Relaxed structures: MgIr2

One point defect at a time was put into MgIr2: Ir vacancy (6-fold site); Mg-on-Ir antisite (6-fold site); Ir vacancy (12-fold site). The perfect cell has 36 atoms. Its lattice was held, and the atoms relaxed.

MgIr2 (P63/mmc), relaxed in r2SCAN+D3(BJ)-ATM:
{"group": "P6_3/mmc", "cell": {"a": 5.153, "c": 8.378}, "sites": [["Ir", "2a", 0, 0, 0], ["Ir", "6h", 0.172, 0.344, 0.25], ["Mg", "4f", "1/3", "2/3", 0.5696]]}

A neutral Ir vacancy (6-fold site) in MgIr2 (P63/mmc), 36-atom cell, relaxed in r2SCAN:
{"group": "P-31m", "cell": {"a": 8.944, "c": 8.396}, "sites": [["Ir", "1b", 0, 0, 0.5], ["Ir", "2c", "1/3", "2/3", 0], ["Ir", "2d", "1/3", "2/3", 0.5], ["Ir", "6k", 0, 0.1687, 0.7491], ["Ir", "12l", 0.1614, 0.4932, 0.7515], ["Mg", "6k", 0, 0.3307, 0.0711], ["Mg", "6k", 0, 0.3329, 0.4326]]}

A neutral Ir vacancy (6-fold site) in MgIr2 (P63/mmc), 36-atom cell, relaxed in PBEsol:
{"group": "P-31m", "cell": {"a": 8.925, "c": 8.363}, "sites": [["Ir", "1b", 0, 0, 0.5], ["Ir", "2c", "1/3", "2/3", 0], ["Ir", "2d", "1/3", "2/3", 0.5], ["Ir", "6k", 0, 0.1686, 0.7496], ["Ir", "12l", 0.1616, 0.4934, 0.7514], ["Mg", "6k", 0, 0.3307, 0.0705], ["Mg", "6k", 0, 0.3325, 0.4329]]}

A neutral Ir vacancy (6-fold site) in MgIr2 (P63/mmc), 36-atom cell, relaxed in r2SCAN+D3(BJ)-ATM:
{"group": "P-31m", "cell": {"a": 8.926, "c": 8.378}, "sites": [["Ir", "1b", 0, 0, 0.5], ["Ir", "2c", "1/3", "2/3", 0], ["Ir", "2d", "1/3", "2/3", 0.5], ["Ir", "6k", 0, 0.1686, 0.7497], ["Ir", "12l", 0.1614, 0.4931, 0.7514], ["Mg", "6k", 0, 0.3305, 0.0709], ["Mg", "6k", 0, 0.3329, 0.4326]]}

A neutral Mg-on-Ir antisite (6-fold site) in MgIr2 (P63/mmc), 36-atom cell, relaxed in r2SCAN:
{"group": "P-31m", "cell": {"a": 8.944, "c": 8.396}, "sites": [["Ir", "1b", 0, 0, 0.5], ["Ir", "2c", "1/3", "2/3", 0], ["Ir", "2d", "1/3", "2/3", 0.5], ["Ir", "6k", 0, 0.172, 0.745], ["Ir", "12l", 0.1612, 0.495, 0.7504], ["Mg", "1a", 0, 0, 0], ["Mg", "6k", 0, 0.3356, 0.4313], ["Mg", "6k", 0, 0.3395, 0.0724]]}

A neutral Mg-on-Ir antisite (6-fold site) in MgIr2 (P63/mmc), 36-atom cell, relaxed in PBEsol:
{"group": "P-31m", "cell": {"a": 8.925, "c": 8.363}, "sites": [["Ir", "1b", 0, 0, 0.5], ["Ir", "2c", "1/3", "2/3", 0], ["Ir", "2d", "1/3", "2/3", 0.5], ["Ir", "6k", 0, 0.1721, 0.7446], ["Ir", "12l", 0.1613, 0.4953, 0.7504], ["Mg", "1a", 0, 0, 0], ["Mg", "6k", 0, 0.3352, 0.4317], ["Mg", "6k", 0, 0.3391, 0.0719]]}

A neutral Mg-on-Ir antisite (6-fold site) in MgIr2 (P63/mmc), 36-atom cell, relaxed in r2SCAN+D3(BJ)-ATM:
{"group": "P-31m", "cell": {"a": 8.926, "c": 8.378}, "sites": [["Ir", "1b", 0, 0, 0.5], ["Ir", "2c", "1/3", "2/3", 0], ["Ir", "2d", "1/3", "2/3", 0.5], ["Ir", "6k", 0, 0.172, 0.7453], ["Ir", "12l", 0.1611, 0.495, 0.7504], ["Mg", "1a", 0, 0, 0], ["Mg", "6k", 0, 0.3356, 0.4313], ["Mg", "6k", 0, 0.3393, 0.0723]]}

A neutral Ir vacancy (12-fold site) in MgIr2 (P63/mmc), 36-atom cell, relaxed in r2SCAN:
{"group": "Amm2", "cell": {"a": 8.396, "b": 15.491, "c": 8.944}, "sites": [["Ir", "2b", 0.5, 0, 0.501], ["Ir", "4c", 0.2475, 0, 0.3353], ["Ir", "4d", 0, 0.0776, 0.9271], ["Ir", "4d", 0, 0.0852, 0.4067], ["Ir", "4d", 0, 0.1573, 0.6607], ["Ir", "4d", 0, 0.2483, 0.4232], ["Ir", "4e", 0.5, 0.08, 0.747], ["Ir", "4e", 0.5, 0.0862, 0.2475], ["Ir", "4e", 0.5, 0.1669, 0.0051], ["Ir", "4e", 0.5, 0.2483, 0.2449], ["Ir", "8f", 0.2502, 0.1644, 0.834], ["Mg", "4c", 0.183, 0, 0.6685], ["Mg", "4c", 0.3159, 0, 0.0049], ["Mg", "8f", 0.1797, 0.1685, 0.1662], ["Mg", "8f", 0.319, 0.1673, 0.4988]]}

A neutral Ir vacancy (12-fold site) in MgIr2 (P63/mmc), 36-atom cell, relaxed in PBEsol:
{"group": "Amm2", "cell": {"a": 8.363, "b": 15.459, "c": 8.925}, "sites": [["Ir", "2a", 0, 0, 0.8346], ["Ir", "4c", 0.2525, 0, 0.6686], ["Ir", "4d", 0, 0.0801, 0.0807], ["Ir", "4d", 0, 0.0861, 0.5809], ["Ir", "4d", 0, 0.1668, 0.3385], ["Ir", "4d", 0, 0.2483, 0.5788], ["Ir", "4e", 0.5, 0.0778, 0.2603], ["Ir", "4e", 0.5, 0.0851, 0.7405], ["Ir", "4e", 0.5, 0.1578, 0.9943], ["Ir", "4e", 0.5, 0.2482, 0.7556], ["Ir", "8f", 0.2499, 0.1644, 0.1671], ["Mg", "4c", 0.1843, 0, 0.3378], ["Mg", "4c", 0.3169, 0, 0.0013], ["Mg", "8f", 0.1814, 0.1672, 0.8322], ["Mg", "8f", 0.3199, 0.1684, 0.4996]]}

A neutral Ir vacancy (12-fold site) in MgIr2 (P63/mmc), 36-atom cell, relaxed in r2SCAN+D3(BJ)-ATM:
{"group": "Amm2", "cell": {"a": 8.378, "b": 15.46, "c": 8.926}, "sites": [["Ir", "2a", 0, 0, 0.8341], ["Ir", "4c", 0.2527, 0, 0.6678], ["Ir", "4d", 0, 0.08, 0.0802], ["Ir", "4d", 0, 0.0863, 0.5805], ["Ir", "4d", 0, 0.1669, 0.3383], ["Ir", "4d", 0, 0.2483, 0.5782], ["Ir", "4e", 0.5, 0.0776, 0.2617], ["Ir", "4e", 0.5, 0.0853, 0.7396], ["Ir", "4e", 0.5, 0.1571, 0.9942], ["Ir", "4e", 0.5, 0.2482, 0.7567], ["Ir", "8f", 0.2499, 0.1643, 0.1674], ["Mg", "4c", 0.1842, 0, 0.3382], ["Mg", "4c", 0.317, 0, 0.0017], ["Mg", "8f", 0.1811, 0.1672, 0.8321], ["Mg", "8f", 0.3203, 0.1685, 0.4996]]}
